Relaxed structures: MgLa2ZrO6

A uniaxial stress strained MgLa2ZrO6 along [100]. Positive strain is tensile. Indices refer to the conventional cell of the ordered crystal (P21/c). The atoms and the rest of the lattice relaxed, so that the only stress is the imposed one.

MgLa2ZrO6 (P21/c), -0.75% uniaxial strain along [100], relaxed in PBEsol (VASP):
{"group": "P2_1/c", "cell": {"a": 5.593, "b": 5.776, "c": 9.783, "beta": 124.55}, "sites": [["La", "4e", 0.2359, 0.0475, 0.2492], ["Mg", "2c", 0, 0, 0.5], ["O", "4e", 0.1509, 0.2025, 0.9483], ["O", "4e", 0.2427, 0.7052, 0.9454], ["O", "4e", 0.3504, 0.0336, 0.7508], ["Zr", "2b", 0.5, 0, 0]]}

MgLa2ZrO6 (P21/c), +0.75% uniaxial strain along [100], relaxed in PBEsol (VASP):
{"group": "P2_1/c", "cell": {"a": 5.678, "b": 5.747, "c": 9.802, "beta": 125.09}, "sites": [["La", "4e", 0.2369, 0.0446, 0.2482], ["Mg", "2c", 0, 0, 0.5], ["O", "4e", 0.1538, 0.2031, 0.9483], ["O", "4e", 0.2408, 0.7061, 0.9448], ["O", "4e", 0.3516, 0.0336, 0.7505], ["Zr", "2b", 0.5, 0, 0]]}

MgLa2ZrO6 (P21/c), +1.5% uniaxial strain along [100], relaxed in PBEsol (VASP):
{"group": "P2_1/c", "cell": {"a": 5.72, "b": 5.733, "c": 9.813, "beta": 125.37}, "sites": [["La", "4e", 0.2375, 0.0432, 0.2478], ["Mg", "2c", 0, 0, 0.5], ["O", "4e", 0.155, 0.2033, 0.9484], ["O", "4e", 0.2402, 0.7064, 0.9446], ["O", "4e", 0.352, 0.0336, 0.7503], ["Zr", "2b", 0.5, 0, 0]]}

MgLa2ZrO6 (P21/c), +1.5% uniaxial strain along [100], other dimensions held, relaxed in PBEsol (VASP):
{"group": "P2_1/c", "cell": {"a": 5.72, "b": 5.761, "c": 9.84, "beta": 125.22}, "sites": [["La", "4e", 0.2368, 0.0444, 0.2479], ["Mg", "2c", 0, 0, 0.5], ["O", "4e", 0.1543, 0.2026, 0.948], ["O", "4e", 0.2405, 0.7065, 0.9441], ["O", "4e", 0.353, 0.0347, 0.7509], ["Zr", "2b", 0.5, 0, 0]]}
